Relaxed structures: Ti3MoC2N2

In Ti3MoC2N2, a fraction x of the Ti atoms was replaced by Hf. Every composition used one cell of 16 atoms with 6 of these sites, and the atoms and the lattice relaxed.

Ti3MoC2N2 (C2), relaxed in r2SCAN (VASP):
{"group": "C2", "cell": {"a": 6.055, "b": 8.655, "c": 4.271, "beta": 134.77}, "sites": [["C", "2a", 0, 0.7499, 0], ["C", "2b", 0, 0.0048, 0.5], ["Mo", "2b", 0, 0.764, 0.5], ["N", "2a", 0, 0.2499, 0], ["N", "2b", 0, 0.4932, 0.5], ["Ti", "2a", 0, 0.5008, 0], ["Ti", "2a", 0, 0.9957, 0], ["Ti", "2b", 0, 0.2417, 0.5]]}

Ti3MoC2N2 (C2), relaxed in PBEsol (GPAW):
{"group": "C2", "cell": {"a": 6.014, "b": 8.569, "c": 4.246, "beta": 134.82}, "sites": [["C", "2a", 0, 0.75, 0], ["C", "2b", 0, 0.0042, 0.5], ["Mo", "2b", 0, 0.7608, 0.5], ["N", "2a", 0, 0.25, 0], ["N", "2b", 0, 0.494, 0.5], ["Ti", "2a", 0, 0.5007, 0], ["Ti", "2a", 0, 0.9967, 0], ["Ti", "2b", 0, 0.2436, 0.5]]}

HfTi2MoC2N2 (C2), relaxed in r2SCAN (VASP):
{"group": "C2", "cell": {"a": 6.177, "b": 8.805, "c": 4.36, "beta": 134.83}, "sites": [["C", "2a", 0, 0.255, 0], ["C", "2b", 0, 0.4939, 0.5], ["Hf", "2a", 0, 0.0012, 0], ["Mo", "2b", 0, 0.735, 0.5], ["N", "2a", 0, 0.747, 0], ["N", "2b", 0, 0.0079, 0.5], ["Ti", "2a", 0, 0.5, 0], ["Ti", "2b", 0, 0.2601, 0.5]]}

HfTi2MoC2N2 (C2), relaxed in PBEsol (GPAW):
{"group": "C2", "cell": {"a": 6.145, "b": 8.73, "c": 4.338, "beta": 134.84}, "sites": [["C", "2a", 0, 0.2555, 0], ["C", "2b", 0, 0.4948, 0.5], ["Hf", "2a", 0, 0.0004, 0], ["Mo", "2b", 0, 0.7375, 0.5], ["N", "2a", 0, 0.7456, 0], ["N", "2b", 0, 0.0072, 0.5], ["Ti", "2a", 0, 0.5004, 0], ["Ti", "2b", 0, 0.2587, 0.5]]}

Hf2TiMoC2N2 (C2), relaxed in r2SCAN (VASP):
{"group": "C2", "cell": {"a": 6.278, "b": 8.983, "c": 4.428, "beta": 134.83}, "sites": [["C", "2a", 0, 0.7461, 0], ["C", "2b", 0, 0.0014, 0.5], ["Hf", "2a", 0, 0.9966, 0], ["Hf", "2b", 0, 0.2437, 0.5], ["Mo", "2b", 0, 0.7662, 0.5], ["N", "2a", 0, 0.2515, 0], ["N", "2b", 0, 0.4934, 0.5], ["Ti", "2a", 0, 0.5011, 0]]}

Hf2TiMoC2N2 (C2), relaxed in PBEsol (GPAW):
{"group": "C2", "cell": {"a": 6.258, "b": 8.903, "c": 4.416, "beta": 134.86}, "sites": [["C", "2a", 0, 0.7452, 0], ["C", "2b", 0, 0.9995, 0.5], ["Hf", "2a", 0, 0.9976, 0], ["Hf", "2b", 0, 0.2447, 0.5], ["Mo", "2b", 0, 0.7631, 0.5], ["N", "2a", 0, 0.2532, 0], ["N", "2b", 0, 0.4958, 0.5], ["Ti", "2a", 0, 0.5008, 0]]}

Hf5TiMo2C4N4 (C2), relaxed in PBEsol (GPAW):
{"group": "C2", "cell": {"a": 6.3, "b": 9.0, "c": 6.302, "beta": 90.53}, "sites": [["C", "2a", 0, 0.7503, 0], ["C", "2b", 0, 0.2456, 0.5], ["C", "4c", 0.2453, 0.0006, 0.255], ["Hf", "2a", 0, 0.4984, 0], ["Hf", "2a", 0, 0.9983, 0], ["Hf", "2b", 0, 0.4969, 0.5], ["Hf", "4c", 0.2498, 0.7438, 0.7473], ["Mo", "4c", 0.2487, 0.7648, 0.255], ["N", "2a", 0, 0.2493, 0], ["N", "2b", 0, 0.7528, 0.5], ["N", "4c", 0.2467, 0.9948, 0.7462], ["Ti", "2b", 0, 0.0004, 0.5]]}

Hf3MoC2N2 (C2), relaxed in r2SCAN (VASP):
{"group": "C2", "cell": {"a": 6.368, "b": 9.136, "c": 4.463, "beta": 134.48}, "sites": [["C", "2a", 0, 0.2497, 0], ["C", "2b", 0, 0.9961, 0.5], ["Hf", "2a", 0, 0.0033, 0], ["Hf", "2a", 0, 0.5021, 0], ["Hf", "2b", 0, 0.7576, 0.5], ["Mo", "2b", 0, 0.232, 0.5], ["N", "2a", 0, 0.7507, 0], ["N", "2b", 0, 0.5085, 0.5]]}

Hf3MoC2N2 (C2), relaxed in PBEsol (GPAW):
{"group": "C2", "cell": {"a": 6.35, "b": 9.079, "c": 4.458, "beta": 134.57}, "sites": [["C", "2a", 0, 0.2498, 0], ["C", "2b", 0, 0.9983, 0.5], ["Hf", "2a", 0, 0.0023, 0], ["Hf", "2a", 0, 0.5018, 0], ["Hf", "2b", 0, 0.757, 0.5], ["Mo", "2b", 0, 0.2339, 0.5], ["N", "2a", 0, 0.7507, 0], ["N", "2b", 0, 0.5062, 0.5]]}
